Relaxed structures: AgIn2

In AgIn2, one In atom in 16 was replaced by Ti, Ni or As. All runs used one cell of 24 atoms, in which the atoms and the lattice relaxed.

Ti substituting for In in AgIn2 (I4/mcm), 1 in 16, spin-polarized, relaxed in r2SCAN:
{"group": "Imm2", "cell": {"a": 9.866, "b": 11.294, "c": 9.519}, "sites": [["Ag", "8e", 0.2399, 0.3737, 0.2446], ["Ag", "8e", 0.2428, 0.1238, 0.2591], ["In", "2a", 0, 0, 0.131], ["In", "2b", 0, 0.5, 0.1453], ["In", "2b", 0, 0.5, 0.8328], ["In", "4c", 0.1522, 0, 0.5081], ["In", "4c", 0.1566, 0.5, 0.5004], ["In", "4d", 0, 0.2454, 0.675], ["In", "4d", 0, 0.2533, 0.3563], ["In", "8e", 0.1528, 0.2358, 0.997], ["Ti", "2a", 0, 0, 0.8088]]}

Ti substituting for In in AgIn2 (I4/mcm), 1 in 16, spin-polarized, relaxed in PBEsol:
{"group": "Imm2", "cell": {"a": 9.755, "b": 11.146, "c": 9.437}, "sites": [["Ag", "8e", 0.2435, 0.1238, 0.2571], ["Ag", "8e", 0.2439, 0.3742, 0.2472], ["In", "2a", 0, 0, 0.1291], ["In", "2b", 0, 0.5, 0.1506], ["In", "2b", 0, 0.5, 0.8369], ["In", "4c", 0.1518, 0, 0.5072], ["In", "4c", 0.1559, 0.5, 0.5009], ["In", "4d", 0, 0.2458, 0.6711], ["In", "4d", 0, 0.2513, 0.3527], ["In", "8e", 0.1527, 0.2396, 0.9979], ["Ti", "2a", 0, 0, 0.8108]]}

Ti substituting for In in AgIn2 (I4/mcm), 1 in 16, spin-polarized, relaxed in r2SCAN+rVV10:
{"group": "Imm2", "cell": {"a": 9.785, "b": 11.207, "c": 9.472}, "sites": [["Ag", "8e", 0.2402, 0.3738, 0.2445], ["Ag", "8e", 0.2441, 0.124, 0.2585], ["In", "2a", 0, 0, 0.1342], ["In", "2b", 0, 0.5, 0.1454], ["In", "2b", 0, 0.5, 0.8337], ["In", "4c", 0.1522, 0, 0.5077], ["In", "4c", 0.1563, 0.5, 0.5001], ["In", "4d", 0, 0.2453, 0.6733], ["In", "4d", 0, 0.2523, 0.3553], ["In", "8e", 0.1527, 0.2359, 0.997], ["Ti", "2a", 0, 0, 0.8134]]}

Ni substituting for In in AgIn2 (I4/mcm), 1 in 16, relaxed in r2SCAN:
{"group": "Imm2", "cell": {"a": 9.816, "b": 11.221, "c": 9.717}, "sites": [["Ag", "8e", 0.2375, 0.3733, 0.768], ["Ag", "8e", 0.2446, 0.1231, 0.7663], ["In", "2a", 0, 0, 0.9609], ["In", "2b", 0, 0.5, 0.1846], ["In", "2b", 0, 0.5, 0.8765], ["In", "4c", 0.1529, 0.5, 0.5188], ["In", "4c", 0.1614, 0, 0.4975], ["In", "4d", 0, 0.2371, 0.6617], ["In", "4d", 0, 0.2444, 0.3465], ["In", "8e", 0.1536, 0.2442, 0.0231], ["Ni", "2a", 0, 0, 0.6992]]}

Ni substituting for In in AgIn2 (I4/mcm), 1 in 16, relaxed in PBEsol:
{"group": "Imm2", "cell": {"a": 9.701, "b": 11.213, "c": 9.464}, "sites": [["Ag", "8e", 0.2465, 0.125, 0.2595], ["Ag", "8e", 0.2467, 0.1233, 0.7668], ["In", "2a", 0, 0, 0.9969], ["In", "2b", 0, 0.5, 0.1696], ["In", "2b", 0, 0.5, 0.8489], ["In", "4c", 0.153, 0.5, 0.5148], ["In", "4c", 0.1584, 0, 0.5032], ["In", "4d", 0, 0.2385, 0.6765], ["In", "4d", 0, 0.2507, 0.3556], ["In", "8e", 0.1545, 0.2548, 0.0147], ["Ni", "2a", 0, 0, 0.7206]]}

Ni substituting for In in AgIn2 (I4/mcm), 1 in 16, relaxed in r2SCAN+rVV10:
{"group": "Imm2", "cell": {"a": 9.751, "b": 11.147, "c": 9.613}, "sites": [["Ag", "8e", 0.2427, 0.3739, 0.7655], ["Ag", "8e", 0.2456, 0.1232, 0.7666], ["In", "2a", 0, 0, 0.9716], ["In", "2b", 0, 0.5, 0.1794], ["In", "2b", 0, 0.5, 0.8672], ["In", "4c", 0.1528, 0.5, 0.5174], ["In", "4c", 0.1604, 0, 0.4996], ["In", "4d", 0, 0.2385, 0.6664], ["In", "4d", 0, 0.2457, 0.3492], ["In", "8e", 0.1536, 0.2476, 0.0205], ["Ni", "2a", 0, 0, 0.706]]}

Ni substituting for In in AgIn2 (I4/mcm), 1 in 16, relaxed in HSE06:
{"group": "Imm2", "cell": {"a": 9.839, "b": 11.369, "c": 9.666}, "sites": [["Ag", "8e", 0.247, 0.1231, 0.7668], ["Ag", "8e", 0.2498, 0.3748, 0.7627], ["In", "2a", 0, 0, 0.9773], ["In", "2b", 0, 0.5, 0.1727], ["In", "2b", 0, 0.5, 0.8562], ["In", "4c", 0.1526, 0.5, 0.517], ["In", "4c", 0.1598, 0, 0.5023], ["In", "4d", 0, 0.236, 0.674], ["In", "4d", 0, 0.2508, 0.3551], ["In", "8e", 0.1542, 0.2516, 0.0174], ["Ni", "2a", 0, 0, 0.7097]]}

Ni substituting for In in AgIn2 (I4/mcm), 1 in 16, relaxed in HSEsol:
{"group": "Imm2", "cell": {"a": 9.74, "b": 11.105, "c": 9.534}, "sites": [["Ag", "8e", 0.2469, 0.1232, 0.7667], ["Ag", "8e", 0.2472, 0.3744, 0.7635], ["In", "2a", 0, 0, 0.9767], ["In", "2b", 0, 0.5, 0.1751], ["In", "2b", 0, 0.5, 0.8587], ["In", "4c", 0.1521, 0.5, 0.5169], ["In", "4c", 0.1598, 0, 0.5019], ["In", "4d", 0, 0.2379, 0.6728], ["In", "4d", 0, 0.247, 0.3514], ["In", "8e", 0.1539, 0.2507, 0.0183], ["Ni", "2a", 0, 0, 0.7094]]}

As substituting for In in AgIn2 (I4/mcm), 1 in 16, relaxed in r2SCAN:
{"group": "Imm2", "cell": {"a": 9.669, "b": 11.319, "c": 9.755}, "sites": [["Ag", "8e", 0.2468, 0.125, 0.2468], ["Ag", "8e", 0.2482, 0.3758, 0.2559], ["As", "2a", 0, 0, 0.8321], ["In", "2a", 0, 0, 0.1275], ["In", "2b", 0, 0.5, 0.151], ["In", "2b", 0, 0.5, 0.8403], ["In", "4c", 0.1555, 0.5, 0.5014], ["In", "4c", 0.1567, 0, 0.5001], ["In", "4d", 0, 0.2423, 0.6636], ["In", "4d", 0, 0.2483, 0.3519], ["In", "8e", 0.1556, 0.254, 0.0012]]}

As substituting for In in AgIn2 (I4/mcm), 1 in 16, relaxed in PBEsol:
{"group": "Imm2", "cell": {"a": 9.584, "b": 11.187, "c": 9.655}, "sites": [["Ag", "8e", 0.2482, 0.1251, 0.2479], ["Ag", "8e", 0.2492, 0.1242, 0.7545], ["As", "2a", 0, 0, 0.8365], ["In", "2a", 0, 0, 0.1345], ["In", "2b", 0, 0.5, 0.1542], ["In", "2b", 0, 0.5, 0.8435], ["In", "4c", 0.156, 0.5, 0.5007], ["In", "4c", 0.1562, 0, 0.5003], ["In", "4d", 0, 0.2446, 0.6601], ["In", "4d", 0, 0.249, 0.3481], ["In", "8e", 0.1551, 0.2521, 0.0009]]}

As substituting for In in AgIn2 (I4/mcm), 1 in 16, relaxed in r2SCAN+rVV10:
{"group": "Imm2", "cell": {"a": 9.604, "b": 11.24, "c": 9.685}, "sites": [["Ag", "8e", 0.2469, 0.1251, 0.2469], ["Ag", "8e", 0.2483, 0.3757, 0.2554], ["As", "2a", 0, 0, 0.8331], ["In", "2a", 0, 0, 0.1294], ["In", "2b", 0, 0.5, 0.1509], ["In", "2b", 0, 0.5, 0.8402], ["In", "4c", 0.1554, 0.5, 0.5014], ["In", "4c", 0.1568, 0, 0.5], ["In", "4d", 0, 0.243, 0.6634], ["In", "4d", 0, 0.2481, 0.352], ["In", "8e", 0.1555, 0.2538, 0.001]]}

As substituting for In in AgIn2 (I4/mcm), 1 in 16, relaxed in HSE06:
{"group": "Imm2", "cell": {"a": 9.721, "b": 11.349, "c": 9.802}, "sites": [["Ag", "8e", 0.2472, 0.125, 0.247], ["Ag", "8e", 0.2493, 0.3758, 0.2556], ["As", "2a", 0, 0, 0.8326], ["In", "2a", 0, 0, 0.1268], ["In", "2b", 0, 0.5, 0.1521], ["In", "2b", 0, 0.5, 0.8418], ["In", "4c", 0.1554, 0.5, 0.5013], ["In", "4c", 0.1562, 0, 0.5003], ["In", "4d", 0, 0.242, 0.6633], ["In", "4d", 0, 0.2488, 0.3512], ["In", "8e", 0.1553, 0.2534, 0.0011]]}

As substituting for In in AgIn2 (I4/mcm), 1 in 16, relaxed in HSEsol:
{"group": "Imm2", "cell": {"a": 9.578, "b": 11.186, "c": 9.637}, "sites": [["Ag", "8e", 0.2476, 0.1251, 0.2474], ["Ag", "8e", 0.2493, 0.3757, 0.2548], ["As", "2a", 0, 0, 0.834], ["In", "2a", 0, 0, 0.1304], ["In", "2b", 0, 0.5, 0.1523], ["In", "2b", 0, 0.5, 0.8414], ["In", "4c", 0.1555, 0.5, 0.501], ["In", "4c", 0.1565, 0, 0.5001], ["In", "4d", 0, 0.2431, 0.6629], ["In", "4d", 0, 0.2486, 0.3506], ["In", "8e", 0.1552, 0.253, 0.0009]]}
